Computed properties of PbCdSn2Te2Se2 (Pmmm)

This crystal was built from PbCdSn2Se4 (Pmmm; itself made from PbSnTe2 by substitution) by replacing 50% of the Se by Te in an ordered pattern.

We optimised the atoms and lattice with plane-wave r2SCAN in our DFT code, keeping the symmetry. For comparison we relaxed it with PBEsol (our DFT code), the machine-learned potential PET-MAD-S 1.6 and mBEEF (VASP).

Computing times, on virtual CPUs of a shared AMD EPYC server
Method | k-points | One run
r2SCAN (our DFT code) | 8×6×4 | 1.8 min on 1 CPU
r2SCAN (VASP) | 8×6×4 | not given
PBEsol (our DFT code) | 8×6×4 | 77 s on 1 CPU
r2SCAN+rVV10 (our DFT code) | 8×6×4 | 91 s on 2 CPUs
mBEEF (VASP) | 8×6×4 | not given
HSE06 (our DFT code) | 8×6×4 | 59 s on 8 CPUs
PET-MAD-S 1.6 | n/a | under 1 s on 1 CPU
One run is the wall time to compute the 8-atom cell from scratch, at fixed geometry with those k-points, plus any analysis of its bands, orbitals and charges, which differs between methods.

A machine-learned potential finds that this structure, once disturbed, distorts and gains at least 15 meV per atom. mBEEF is a meta-GGA that was fitted to molecules, solids and adsorption together.

data_PbCdSn2Te2Se2
_symmetry_space_group_name_H-M 'Pmmm'
_symmetry_Int_Tables_number 47
_cell_length_a 4.355
_cell_length_b 6.17
_cell_length_c 8.741
_cell_angle_alpha 90
_cell_angle_beta 90
_cell_angle_gamma 90
loop_
_atom_site_label
_atom_site_fract_x
_atom_site_fract_y
_atom_site_fract_z
Te1 0 0.5 0
Se1 0.5 0 0.2319
Te2 0 0.5 0.5
Cd1 0 0 0
Sn1 0.5 0.5 0.2462
Pb1 0 0 0.5

Cd has 4 Se at 2.98 and 2 Te at 3.09 Å; Sn has 2 Se at 3.09 and 4 Te at 3.06 to 3.11 Å.

Property | r2SCAN | PBEsol | PET-MAD-S 1.6 | mBEEF
Formation energy (eV/atom) | −0.404 | −0.346 | −0.415 | −0.320
Volume per atom (Å³) | 29.36 | 28.30 | 29.42 | 29.17

It has no band gap in r2SCAN. It has none in HSE06 either. The hybrid B3PW91 in the program VASP has no result, as it ends with partly filled bands, in which exact exchange at long range can trap a run.

At 0 K, r2SCAN finds it unstable, with imaginary vibration at the zone centre (down to 85i cm⁻¹).